Crystal record: Ba2Cu4In3Ga (P-4m2)

Ba2Cu4In3Ga was derived from Ba2Pt4In3Ga (P-4m2) by replacing Pt by Cu.

Method
PBEsol: plane-wave DFT (VASP), gave the structure
PET-OMat-S: machine-learned potential, relaxed for itself

Computing times, on virtual CPUs of a shared Intel Xeon server
Method | k-points | One run
PBEsol (VASP) | 7×7×3 | 2.9 min on 2 CPUs
PET-OMat-S | n/a | under 1 s on 1 CPU
One run is the wall time to compute the 10-atom cell from scratch, at fixed geometry with those k-points, plus any analysis of its bands, orbitals and charges, which differs between methods.

A machine-learned potential finds that this structure, once disturbed, distorts and gains at least 14 meV per atom. In a related crystal, the density of states at E_F still moved on a denser k-mesh. The density of states is a broadened average over interpolated bands, and can be 20% or more from the value at the Fermi level itself.

Structure
data_Ba2Cu4In3Ga
_symmetry_space_group_name_H-M 'P-4m2'
_symmetry_Int_Tables_number 115
_cell_length_a 4.7
_cell_length_b 4.7
_cell_length_c 10.083
_cell_angle_alpha 90
_cell_angle_beta 90
_cell_angle_gamma 90
loop_
_atom_site_label
_atom_site_fract_x
_atom_site_fract_y
_atom_site_fract_z
Ga1 0 0 0.5
In1 0.5 0.5 0.5
In2 0.5 0 0.1194
Ba1 0 0.5 0.2456
Cu1 0 0 0
Cu2 0.5 0.5 0
Cu3 0.5 0 0.3813

Properties
Method | Formation energy (eV/atom) | Volume per atom (Å³) | Density of states at E_F (states/eV per atom)
PBEsol | −0.176 | 22.27 | 0.64
PET-OMat-S | −0.170 | 23.68 | n/a

It has no band gap in PBEsol.

Stability
At 0 K, PET-OMat-S finds a vibration that is very soft or unstable.